Relaxed structures: VSnS2Se2

In VSnS2Se2, every Sn atom was replaced by Zr, Nb or Hf. Each began in the structure of VSnS2Se2, and the atoms and the lattice relaxed within its symmetry.

VZrS2Se2 (P-3m1), spin-polarized, relaxed in rev-vdW-DF2 (VASP):
{"group": "P-3m1", "cell": {"a": 3.528, "c": 11.779}, "sites": [["S", "2d", "1/3", "2/3", 0.3706], ["Se", "2d", "1/3", "2/3", 0.8734], ["V", "1a", 0, 0, 0], ["Zr", "1b", 0, 0, 0.5]]}

VHfS2Se2 (P-3m1), spin-polarized, relaxed in rev-vdW-DF2 (VASP):
{"group": "P-3m1", "cell": {"a": 3.508, "c": 11.852}, "sites": [["Hf", "1b", 0, 0, 0.5], ["S", "2d", "1/3", "2/3", 0.3731], ["Se", "2d", "1/3", "2/3", 0.8734], ["V", "1a", 0, 0, 0]]}
